Computed properties of CrReS6 (P4/m)

This crystal was modelled from MoReS6 (P4/m; itself made from ReO3 by substitution) by replacing Mo by Cr.

PBEsol: plane-wave DFT, gave the structure
MACE-MPA-0: machine-learned potential, relaxed for itself

Computing times, on virtual CPUs of a shared Intel Xeon (Granite Rapids) server
Method | k-points | One run
PBEsol | 6×6×8 | 67 s on 1 CPU
r2SCAN+rVV10 | 6×6×8 | 50 s on 1 CPU
MACE-MPA-0 | n/a | under 1 s on 1 CPU
One run is the wall time to compute the 8-atom cell from scratch, at fixed geometry with those k-points, plus any analysis of its bands, orbitals and charges, which differs between methods.

A machine-learned potential finds that this structure, once disturbed, distorts and gains at least 103 meV per atom. The density of states is a broadened average over interpolated bands, and can be 20% or more from the value at the Fermi level itself. The properties listed below are for a state with no moment on Cr. The formation energy's elemental references include the S8 molecule.

data_CrReS6
_symmetry_space_group_name_H-M 'P4/m'
_symmetry_Int_Tables_number 83
_cell_length_a 5.819
_cell_length_b 5.819
_cell_length_c 4.468
_cell_angle_alpha 90
_cell_angle_beta 90
_cell_angle_gamma 90
loop_
_atom_site_label
_atom_site_fract_x
_atom_site_fract_y
_atom_site_fract_z
S1 0.3788 0.1326 0.5
S2 0.5 0.5 0
S3 0 0 0
Cr1 0.5 0.5 0.5
Re1 0 0 0.5

Formation energy (eV/atom): PBEsol gives −0.225, MACE-MPA-0 gives −0.031
Volume per atom (Å³): PBEsol gives 18.91, MACE-MPA-0 gives 20.25
Density of states at E_F (states/eV per atom): PBEsol gives 0.45

It has no band gap in PBEsol, and the states at the Fermi level are mainly S p and Cr d.

At 0 K, MACE-MPA-0 finds it unstable, with imaginary vibration at the zone centre (down to 60i cm⁻¹).